Relaxed structures: C20H16Br4FeS8Se8

Biaxial strain was applied to C20H16Br4FeS8Se8 in the (010) plane. Positive strain is tensile. Indices refer to the conventional cell of the ordered crystal (P-1). The atoms and the rest of the lattice relaxed, so that the only stress is the imposed one.

C20H16Br4FeS8Se8 (P-1), spin-polarized, relaxed in r2SCAN+D3(BJ):
{"group": "P-1", "cell": {"a": 6.662, "b": 8.124, "c": 33.202, "alpha": 89.12, "beta": 89.11, "gamma": 85.34}, "sites": [["Br", "2i", 0.2015, 0.4011, 0.1783], ["Br", "2i", 0.25, 0.6873, 0.2717], ["Br", "2i", 0.2827, 0.2028, 0.2814], ["Br", "2i", 0.2957, 0.573, 0.7694], ["C", "2i", 0.0216, 0.7157, 0.5157], ["C", "2i", 0.0233, 0.5629, 0.5844], ["C", "2i", 0.0349, 0.2004, 0.519], ["C", "2i", 0.04, 0.0539, 0.5884], ["C", "2i", 0.0872, 0.0012, 0.7982], ["C", "2i", 0.1481, 0.4994, 0.6699], ["C", "2i", 0.1646, 0.998, 0.6746], ["C", "2i", 0.2081, 0.0204, 0.879], ["C", "2i", 0.2174, 0.5522, 0.5713], ["C", "2i", 0.2196, 0.5357, 0.8946], ["C", "2i", 0.2337, 0.0444, 0.5754], ["C", "2i", 0.2733, 0.0661, 0.7801], ["C", "2i", 0.338, 0.5577, 0.6519], ["C", "2i", 0.3435, 0.3457, 0.9691], ["C", "2i", 0.3461, 0.068, 0.6559], ["C", "2i", 0.3857, 0.4219, 0.8773], ["C", "2i", 0.4018, 0.9946, 0.8657], ["C", "2i", 0.4022, 0.8929, 0.94], ["C", "2i", 0.4583, 0.824, 0.9763], ["C", "2i", 0.4635, 0.6715, 0.0449], ["Fe", "2i", 0.3543, 0.4322, 0.2405], ["H", "2i", 0.0387, 0.976, 0.2223], ["H", "2i", 0.0833, 0.5889, 0.6916], ["H", "2i", 0.0873, 0.5382, 0.8755], ["H", "2i", 0.0951, 0.0826, 0.697], ["H", "2i", 0.1054, 0.87, 0.8056], ["H", "2i", 0.1722, 0.3805, 0.6853], ["H", "2i", 0.2, 0.8776, 0.6888], ["H", "2i", 0.2491, 0.1953, 0.7709], ["H", "2i", 0.2636, 0.6604, 0.8978], ["H", "2i", 0.316, 0.1959, 0.6464], ["H", "2i", 0.3236, 0.6885, 0.6444], ["H", "2i", 0.3272, 0.9906, 0.7546], ["H", "2i", 0.3453, 0.2957, 0.8754], ["H", "2i", 0.4274, 0.4656, 0.8474], ["H", "2i", 0.4634, 0.5323, 0.6724], ["H", "2i", 0.4722, 0.0572, 0.6766], ["S", "2i", 0.1378, 0.8454, 0.4435], ["S", "2i", 0.1514, 0.3287, 0.4467], ["S", "2i", 0.1557, 0.9627, 0.9286], ["S", "2i", 0.2705, 0.6482, 0.5256], ["S", "2i", 0.2843, 0.134, 0.5288], ["S", "2i", 0.2919, 0.2405, 0.0137], ["S", "2i", 0.2922, 0.7948, 0.0161], ["S", "2i", 0.4248, 0.0923, 0.0995], ["Se", "2i", 0.0065, 0.8843, 0.1523], ["Se", "2i", 0.0581, 0.0355, 0.363], ["Se", "2i", 0.075, 0.5301, 0.3676], ["Se", "2i", 0.1145, 0.4647, 0.9472], ["Se", "2i", 0.3616, 0.5834, 0.0933], ["Se", "2i", 0.4331, 0.4522, 0.6011], ["Se", "2i", 0.4511, 0.9561, 0.6067], ["Se", "2i", 0.4878, 0.9474, 0.1848]]}

C20H16Br4FeS8Se8 (P-1), -0.8% biaxial strain in the (010) plane, spin-polarized, relaxed in r2SCAN+D3(BJ):
{"group": "P-1", "cell": {"a": 6.604, "b": 8.19, "c": 32.955, "alpha": 89.54, "beta": 89.11, "gamma": 85.54}, "sites": [["Br", "2i", 0.2035, 0.3919, 0.1772], ["Br", "2i", 0.2455, 0.685, 0.2707], ["Br", "2i", 0.2825, 0.2038, 0.2814], ["Br", "2i", 0.2938, 0.5727, 0.7696], ["C", "2i", 0.0219, 0.7159, 0.5155], ["C", "2i", 0.0234, 0.5609, 0.584], ["C", "2i", 0.0351, 0.1991, 0.519], ["C", "2i", 0.0403, 0.0516, 0.5884], ["C", "2i", 0.0876, 0.0004, 0.7983], ["C", "2i", 0.1511, 0.5002, 0.6699], ["C", "2i", 0.1673, 0.998, 0.675], ["C", "2i", 0.2085, 0.0261, 0.8793], ["C", "2i", 0.2183, 0.5402, 0.8958], ["C", "2i", 0.219, 0.5505, 0.5706], ["C", "2i", 0.2354, 0.0428, 0.5751], ["C", "2i", 0.275, 0.063, 0.7795], ["C", "2i", 0.3419, 0.3453, 0.9695], ["C", "2i", 0.3424, 0.5575, 0.6515], ["C", "2i", 0.3494, 0.0685, 0.6562], ["C", "2i", 0.383, 0.4274, 0.8774], ["C", "2i", 0.4027, 0.8967, 0.9402], ["C", "2i", 0.4039, 0.0007, 0.8659], ["C", "2i", 0.4589, 0.8267, 0.9766], ["C", "2i", 0.4637, 0.6717, 0.0448], ["Fe", "2i", 0.3534, 0.4305, 0.2401], ["H", "2i", 0.0397, 0.9806, 0.2224], ["H", "2i", 0.0844, 0.5471, 0.8767], ["H", "2i", 0.0855, 0.59, 0.6915], ["H", "2i", 0.0968, 0.0819, 0.6976], ["H", "2i", 0.1063, 0.8714, 0.8065], ["H", "2i", 0.1754, 0.3832, 0.6856], ["H", "2i", 0.2042, 0.879, 0.6892], ["H", "2i", 0.2497, 0.189, 0.7689], ["H", "2i", 0.2661, 0.6625, 0.9003], ["H", "2i", 0.3181, 0.1948, 0.6465], ["H", "2i", 0.3283, 0.687, 0.6439], ["H", "2i", 0.3311, 0.9832, 0.7547], ["H", "2i", 0.3396, 0.303, 0.8745], ["H", "2i", 0.4249, 0.473, 0.8476], ["H", "2i", 0.4694, 0.5331, 0.6721], ["H", "2i", 0.4769, 0.0594, 0.6769], ["S", "2i", 0.1391, 0.8483, 0.4434], ["S", "2i", 0.1526, 0.3299, 0.4468], ["S", "2i", 0.1546, 0.9665, 0.9289], ["S", "2i", 0.2727, 0.6481, 0.5251], ["S", "2i", 0.2864, 0.1326, 0.5284], ["S", "2i", 0.2896, 0.2389, 0.0139], ["S", "2i", 0.2914, 0.7956, 0.0165], ["S", "2i", 0.4222, 0.0875, 0.0994], ["Se", "2i", 0.0063, 0.8801, 0.1525], ["Se", "2i", 0.057, 0.0379, 0.3628], ["Se", "2i", 0.0737, 0.5325, 0.3678], ["Se", "2i", 0.1111, 0.4645, 0.9481], ["Se", "2i", 0.361, 0.5827, 0.0933], ["Se", "2i", 0.436, 0.4505, 0.6004], ["Se", "2i", 0.4546, 0.9557, 0.6065], ["Se", "2i", 0.4861, 0.9391, 0.1847]]}

C20H16Br4FeS8Se8 (P-1), -0.8% biaxial strain in the (010) plane, spin-polarized, relaxed in rVV10:
{"group": "P-1", "cell": {"a": 6.575, "b": 8.197, "c": 32.957, "alpha": 89.89, "beta": 88.69, "gamma": 85.62}, "sites": [["Br", "2i", 0.2017, 0.3925, 0.1768], ["Br", "2i", 0.2498, 0.696, 0.2715], ["Br", "2i", 0.2845, 0.2057, 0.2817], ["Br", "2i", 0.2862, 0.5669, 0.7706], ["C", "2i", 0.0211, 0.7136, 0.5155], ["C", "2i", 0.0211, 0.5564, 0.5843], ["C", "2i", 0.0352, 0.1999, 0.5188], ["C", "2i", 0.0382, 0.0483, 0.5882], ["C", "2i", 0.0872, 0.0004, 0.7961], ["C", "2i", 0.1505, 0.4974, 0.6714], ["C", "2i", 0.1657, 0.9969, 0.676], ["C", "2i", 0.2075, 0.0263, 0.8785], ["C", "2i", 0.2143, 0.5432, 0.8957], ["C", "2i", 0.2189, 0.5471, 0.5708], ["C", "2i", 0.2356, 0.0399, 0.5748], ["C", "2i", 0.276, 0.0653, 0.7775], ["C", "2i", 0.339, 0.3443, 0.9697], ["C", "2i", 0.3438, 0.5553, 0.6529], ["C", "2i", 0.3508, 0.0664, 0.6571], ["C", "2i", 0.3784, 0.4293, 0.8764], ["C", "2i", 0.4026, 0.8976, 0.9398], ["C", "2i", 0.4053, 0.0015, 0.8649], ["C", "2i", 0.4589, 0.8277, 0.9762], ["C", "2i", 0.465, 0.6726, 0.0451], ["Fe", "2i", 0.3555, 0.4361, 0.2401], ["H", "2i", 0.0417, 0.9806, 0.2245], ["H", "2i", 0.0784, 0.5527, 0.8767], ["H", "2i", 0.0817, 0.5882, 0.693], ["H", "2i", 0.0916, 0.0829, 0.6983], ["H", "2i", 0.1067, 0.8705, 0.8042], ["H", "2i", 0.1742, 0.3801, 0.6871], ["H", "2i", 0.201, 0.878, 0.6905], ["H", "2i", 0.2506, 0.1926, 0.7674], ["H", "2i", 0.2643, 0.6652, 0.9008], ["H", "2i", 0.3215, 0.1936, 0.6475], ["H", "2i", 0.3303, 0.6854, 0.6453], ["H", "2i", 0.3334, 0.3046, 0.8733], ["H", "2i", 0.3357, 0.9862, 0.7524], ["H", "2i", 0.4214, 0.4756, 0.8464], ["H", "2i", 0.4725, 0.5302, 0.6733], ["H", "2i", 0.4801, 0.0558, 0.6777], ["S", "2i", 0.1431, 0.8499, 0.4435], ["S", "2i", 0.1511, 0.9675, 0.9286], ["S", "2i", 0.1575, 0.3352, 0.4467], ["S", "2i", 0.2751, 0.645, 0.525], ["S", "2i", 0.2859, 0.2386, 0.0148], ["S", "2i", 0.289, 0.7956, 0.0167], ["S", "2i", 0.2896, 0.1318, 0.5279], ["S", "2i", 0.4189, 0.0869, 0.1003], ["Se", "2i", 0.0116, 0.8792, 0.1534], ["Se", "2i", 0.062, 0.0429, 0.3623], ["Se", "2i", 0.0788, 0.5379, 0.3667], ["Se", "2i", 0.1029, 0.4648, 0.9486], ["Se", "2i", 0.359, 0.5837, 0.0945], ["Se", "2i", 0.4406, 0.4467, 0.6006], ["Se", "2i", 0.4584, 0.9512, 0.6063], ["Se", "2i", 0.4805, 0.9371, 0.1864]]}

C20H16Br4FeS8Se8 (P-1), -1.6% biaxial strain in the (010) plane, spin-polarized, relaxed in r2SCAN+D3(BJ):
{"group": "P-1", "cell": {"a": 6.551, "b": 8.261, "c": 32.69, "alpha": 90.01, "beta": 90.89, "gamma": 94.16}, "sites": [["Br", "2i", 0.2041, 0.6156, 0.8237], ["Br", "2i", 0.2453, 0.3184, 0.7298], ["Br", "2i", 0.2819, 0.7959, 0.7185], ["Br", "2i", 0.2916, 0.4246, 0.2298], ["C", "2i", 0.0222, 0.285, 0.4845], ["C", "2i", 0.0234, 0.4417, 0.4163], ["C", "2i", 0.0349, 0.8009, 0.4812], ["C", "2i", 0.0394, 0.9498, 0.4119], ["C", "2i", 0.0879, 0.9958, 0.2026], ["C", "2i", 0.1534, 0.4994, 0.3299], ["C", "2i", 0.168, 0.0003, 0.3248], ["C", "2i", 0.2092, 0.9713, 0.1208], ["C", "2i", 0.2185, 0.4599, 0.1036], ["C", "2i", 0.2204, 0.4514, 0.4299], ["C", "2i", 0.236, 0.9581, 0.4254], ["C", "2i", 0.2771, 0.9331, 0.2213], ["C", "2i", 0.3416, 0.6559, 0.0302], ["C", "2i", 0.3454, 0.4416, 0.3485], ["C", "2i", 0.3517, 0.9308, 0.3438], ["C", "2i", 0.3829, 0.5719, 0.1226], ["C", "2i", 0.4032, 0.1014, 0.0599], ["C", "2i", 0.4062, 0.9958, 0.1343], ["C", "2i", 0.4592, 0.1716, 0.0235], ["C", "2i", 0.4627, 0.3274, 0.9553], ["Fe", "2i", 0.3531, 0.5726, 0.7603], ["H", "2i", 0.0403, 0.0229, 0.7765], ["H", "2i", 0.0834, 0.4519, 0.1228], ["H", "2i", 0.0867, 0.41, 0.3081], ["H", "2i", 0.0963, 0.9161, 0.3022], ["H", "2i", 0.1063, 0.1236, 0.1946], ["H", "2i", 0.179, 0.6146, 0.314], ["H", "2i", 0.205, 0.1173, 0.3103], ["H", "2i", 0.2518, 0.8082, 0.2317], ["H", "2i", 0.2683, 0.3392, 0.0986], ["H", "2i", 0.3207, 0.8059, 0.3536], ["H", "2i", 0.3302, 0.3137, 0.3563], ["H", "2i", 0.3342, 0.0119, 0.2464], ["H", "2i", 0.3376, 0.6948, 0.1259], ["H", "2i", 0.4252, 0.5262, 0.1525], ["H", "2i", 0.4739, 0.4639, 0.3279], ["H", "2i", 0.4805, 0.939, 0.323], ["S", "2i", 0.141, 0.1503, 0.5564], ["S", "2i", 0.1536, 0.0325, 0.0712], ["S", "2i", 0.1538, 0.6675, 0.5532], ["S", "2i", 0.2747, 0.3527, 0.4753], ["S", "2i", 0.2878, 0.7627, 0.9858], ["S", "2i", 0.2878, 0.8673, 0.472], ["S", "2i", 0.2899, 0.2036, 0.9835], ["S", "2i", 0.4196, 0.9156, 0.9004], ["Se", "2i", 0.0063, 0.1223, 0.8473], ["Se", "2i", 0.0569, 0.96, 0.6371], ["Se", "2i", 0.0727, 0.4645, 0.6322], ["Se", "2i", 0.1099, 0.5367, 0.0512], ["Se", "2i", 0.3588, 0.4168, 0.9068], ["Se", "2i", 0.4388, 0.5499, 0.4], ["Se", "2i", 0.4561, 0.0447, 0.3939], ["Se", "2i", 0.4828, 0.0658, 0.8149]]}

C20H16Br4FeS8Se8 (P-1), -1.6% biaxial strain in the (010) plane, spin-polarized, relaxed in rVV10:
{"group": "P-1", "cell": {"a": 6.522, "b": 8.277, "c": 32.692, "alpha": 90.37, "beta": 91.31, "gamma": 94.19}, "sites": [["Br", "2i", 0.2028, 0.6193, 0.8245], ["Br", "2i", 0.2479, 0.3103, 0.7294], ["Br", "2i", 0.2823, 0.7957, 0.7184], ["Br", "2i", 0.2849, 0.4275, 0.2285], ["C", "2i", 0.0221, 0.4459, 0.4157], ["C", "2i", 0.0223, 0.2878, 0.4843], ["C", "2i", 0.0343, 0.7993, 0.4816], ["C", "2i", 0.0367, 0.9523, 0.4124], ["C", "2i", 0.0891, 0.993, 0.2049], ["C", "2i", 0.1547, 0.5031, 0.3281], ["C", "2i", 0.1662, 0.0016, 0.324], ["C", "2i", 0.2094, 0.9699, 0.1217], ["C", "2i", 0.2163, 0.4559, 0.1036], ["C", "2i", 0.2212, 0.4551, 0.4295], ["C", "2i", 0.2355, 0.9608, 0.426], ["C", "2i", 0.2797, 0.9278, 0.2232], ["C", "2i", 0.3396, 0.6564, 0.0299], ["C", "2i", 0.348, 0.4445, 0.3469], ["C", "2i", 0.3529, 0.9335, 0.3432], ["C", "2i", 0.3803, 0.569, 0.1235], ["C", "2i", 0.4036, 0.0997, 0.0603], ["C", "2i", 0.4089, 0.9944, 0.1353], ["C", "2i", 0.4592, 0.1702, 0.0238], ["C", "2i", 0.4628, 0.3267, 0.9552], ["Fe", "2i", 0.3541, 0.5697, 0.7606], ["H", "2i", 0.0406, 0.0265, 0.7744], ["H", "2i", 0.0795, 0.4447, 0.1227], ["H", "2i", 0.0856, 0.4139, 0.3059], ["H", "2i", 0.0913, 0.9154, 0.3017], ["H", "2i", 0.1084, 0.1218, 0.1973], ["H", "2i", 0.1804, 0.6195, 0.3126], ["H", "2i", 0.2015, 0.1186, 0.3093], ["H", "2i", 0.2548, 0.8011, 0.2327], ["H", "2i", 0.2686, 0.3358, 0.0978], ["H", "2i", 0.324, 0.8079, 0.3529], ["H", "2i", 0.3329, 0.316, 0.3547], ["H", "2i", 0.3334, 0.6921, 0.1271], ["H", "2i", 0.3398, 0.0045, 0.2489], ["H", "2i", 0.4241, 0.5226, 0.1535], ["H", "2i", 0.4784, 0.4672, 0.3266], ["H", "2i", 0.4837, 0.9434, 0.3226], ["S", "2i", 0.1456, 0.15, 0.5562], ["S", "2i", 0.1509, 0.03, 0.0716], ["S", "2i", 0.1578, 0.6625, 0.5536], ["S", "2i", 0.278, 0.3567, 0.4752], ["S", "2i", 0.2843, 0.7628, 0.9851], ["S", "2i", 0.2869, 0.203, 0.9834], ["S", "2i", 0.2904, 0.8678, 0.4727], ["S", "2i", 0.4152, 0.9171, 0.8996], ["Se", "2i", 0.0105, 0.1248, 0.8464], ["Se", "2i", 0.0625, 0.9558, 0.6373], ["Se", "2i", 0.0774, 0.461, 0.6337], ["Se", "2i", 0.1029, 0.5353, 0.0508], ["Se", "2i", 0.3552, 0.4162, 0.9058], ["Se", "2i", 0.4444, 0.5545, 0.3996], ["Se", "2i", 0.4591, 0.0501, 0.3944], ["Se", "2i", 0.4749, 0.0664, 0.8132]]}

C20H16Br4FeS8Se8 (P-1), -2.4% biaxial strain in the (010) plane, spin-polarized, relaxed in r2SCAN+D3(BJ):
{"group": "P-1", "cell": {"a": 6.498, "b": 8.338, "c": 32.424, "alpha": 90.59, "beta": 90.89, "gamma": 93.72}, "sites": [["Br", "2i", 0.2049, 0.622, 0.8245], ["Br", "2i", 0.2466, 0.3204, 0.7302], ["Br", "2i", 0.2823, 0.7934, 0.7181], ["Br", "2i", 0.2886, 0.4239, 0.2289], ["C", "2i", 0.0217, 0.444, 0.4166], ["C", "2i", 0.0221, 0.2861, 0.4845], ["C", "2i", 0.034, 0.8008, 0.4814], ["C", "2i", 0.0368, 0.9513, 0.4125], ["C", "2i", 0.0875, 0.993, 0.2039], ["C", "2i", 0.1538, 0.5009, 0.3299], ["C", "2i", 0.1671, 0.9997, 0.3248], ["C", "2i", 0.2098, 0.9739, 0.1211], ["C", "2i", 0.2201, 0.4537, 0.4304], ["C", "2i", 0.2205, 0.4653, 0.1043], ["C", "2i", 0.2348, 0.9597, 0.4262], ["C", "2i", 0.2789, 0.9289, 0.2219], ["C", "2i", 0.3436, 0.6566, 0.0303], ["C", "2i", 0.3475, 0.4434, 0.3486], ["C", "2i", 0.3534, 0.932, 0.344], ["C", "2i", 0.3865, 0.5772, 0.1229], ["C", "2i", 0.4036, 0.1028, 0.0601], ["C", "2i", 0.4085, 0.9977, 0.1347], ["C", "2i", 0.4586, 0.1715, 0.0234], ["C", "2i", 0.4589, 0.3264, 0.9552], ["Fe", "2i", 0.3537, 0.5741, 0.7606], ["H", "2i", 0.0412, 0.0279, 0.7752], ["H", "2i", 0.0841, 0.4611, 0.1236], ["H", "2i", 0.0876, 0.4126, 0.3076], ["H", "2i", 0.0953, 0.9148, 0.3022], ["H", "2i", 0.1047, 0.1204, 0.197], ["H", "2i", 0.1793, 0.615, 0.3143], ["H", "2i", 0.2028, 0.1147, 0.31], ["H", "2i", 0.255, 0.8036, 0.2309], ["H", "2i", 0.2702, 0.3445, 0.1001], ["H", "2i", 0.3245, 0.8083, 0.3537], ["H", "2i", 0.333, 0.3167, 0.3562], ["H", "2i", 0.3354, 0.0028, 0.2482], ["H", "2i", 0.341, 0.6996, 0.1255], ["H", "2i", 0.429, 0.5353, 0.1534], ["H", "2i", 0.4772, 0.4651, 0.328], ["H", "2i", 0.4834, 0.9404, 0.3231], ["S", "2i", 0.144, 0.1493, 0.5561], ["S", "2i", 0.1528, 0.0356, 0.0714], ["S", "2i", 0.1559, 0.6654, 0.5533], ["S", "2i", 0.2757, 0.354, 0.4756], ["S", "2i", 0.2872, 0.7638, 0.9861], ["S", "2i", 0.2872, 0.2022, 0.9832], ["S", "2i", 0.2881, 0.8676, 0.4727], ["S", "2i", 0.417, 0.9151, 0.9002], ["Se", "2i", 0.0068, 0.12, 0.8473], ["Se", "2i", 0.0588, 0.9579, 0.6367], ["Se", "2i", 0.0753, 0.4629, 0.6321], ["Se", "2i", 0.1131, 0.5356, 0.0509], ["Se", "2i", 0.3536, 0.4161, 0.9067], ["Se", "2i", 0.4391, 0.5522, 0.4007], ["Se", "2i", 0.4548, 0.0469, 0.3946], ["Se", "2i", 0.4781, 0.0624, 0.8143]]}

C20H16Br4FeS8Se8 (P-1), -2.4% biaxial strain in the (010) plane, other dimensions held, spin-polarized, relaxed in r2SCAN+D3(BJ):
{"group": "P-1", "cell": {"a": 6.498, "b": 8.124, "c": 32.424, "alpha": 89.19, "beta": 89.11, "gamma": 85.52}, "sites": [["Br", "2i", 0.2072, 0.3796, 0.1765], ["Br", "2i", 0.2497, 0.6908, 0.2698], ["Br", "2i", 0.2826, 0.2065, 0.2824], ["Br", "2i", 0.2852, 0.5739, 0.7706], ["C", "2i", 0.0229, 0.7106, 0.5161], ["C", "2i", 0.0255, 0.5484, 0.5849], ["C", "2i", 0.0353, 0.1995, 0.5183], ["C", "2i", 0.0401, 0.0428, 0.5877], ["C", "2i", 0.0858, 0.0055, 0.7949], ["C", "2i", 0.1564, 0.4886, 0.6721], ["C", "2i", 0.1671, 0.9899, 0.6757], ["C", "2i", 0.2048, 0.0316, 0.8771], ["C", "2i", 0.2171, 0.5444, 0.8948], ["C", "2i", 0.2242, 0.5407, 0.5714], ["C", "2i", 0.2385, 0.0358, 0.5743], ["C", "2i", 0.275, 0.0711, 0.7759], ["C", "2i", 0.3426, 0.3472, 0.9697], ["C", "2i", 0.3492, 0.5489, 0.6534], ["C", "2i", 0.3515, 0.0615, 0.6565], ["C", "2i", 0.3835, 0.429, 0.8767], ["C", "2i", 0.4008, 0.9022, 0.9391], ["C", "2i", 0.4039, 0.0067, 0.8637], ["C", "2i", 0.457, 0.8302, 0.976], ["C", "2i", 0.4597, 0.6702, 0.0448], ["Fe", "2i", 0.3567, 0.4319, 0.2396], ["H", "2i", 0.0434, 0.9778, 0.2262], ["H", "2i", 0.0808, 0.5501, 0.8754], ["H", "2i", 0.0873, 0.579, 0.6936], ["H", "2i", 0.0922, 0.0759, 0.6979], ["H", "2i", 0.1076, 0.8758, 0.8038], ["H", "2i", 0.1839, 0.3714, 0.6884], ["H", "2i", 0.2052, 0.8715, 0.6911], ["H", "2i", 0.247, 0.1984, 0.7652], ["H", "2i", 0.266, 0.6679, 0.8985], ["H", "2i", 0.318, 0.1881, 0.6461], ["H", "2i", 0.332, 0.6793, 0.6453], ["H", "2i", 0.3345, 0.9921, 0.7508], ["H", "2i", 0.3391, 0.3035, 0.8748], ["H", "2i", 0.4246, 0.472, 0.8459], ["H", "2i", 0.4787, 0.526, 0.6742], ["H", "2i", 0.4809, 0.0545, 0.6776], ["S", "2i", 0.1423, 0.8532, 0.4441], ["S", "2i", 0.1488, 0.9718, 0.9274], ["S", "2i", 0.1546, 0.3412, 0.4461], ["S", "2i", 0.2779, 0.642, 0.5254], ["S", "2i", 0.286, 0.7979, 0.0163], ["S", "2i", 0.2878, 0.2368, 0.0144], ["S", "2i", 0.2906, 0.1315, 0.5275], ["S", "2i", 0.4198, 0.0805, 0.1008], ["Se", "2i", 0.0123, 0.8735, 0.1555], ["Se", "2i", 0.0561, 0.0525, 0.363], ["Se", "2i", 0.0704, 0.5486, 0.3661], ["Se", "2i", 0.1099, 0.471, 0.9484], ["Se", "2i", 0.3558, 0.5788, 0.0939], ["Se", "2i", 0.4461, 0.4417, 0.6016], ["Se", "2i", 0.46, 0.9469, 0.6065], ["Se", "2i", 0.4838, 0.9295, 0.1876]]}
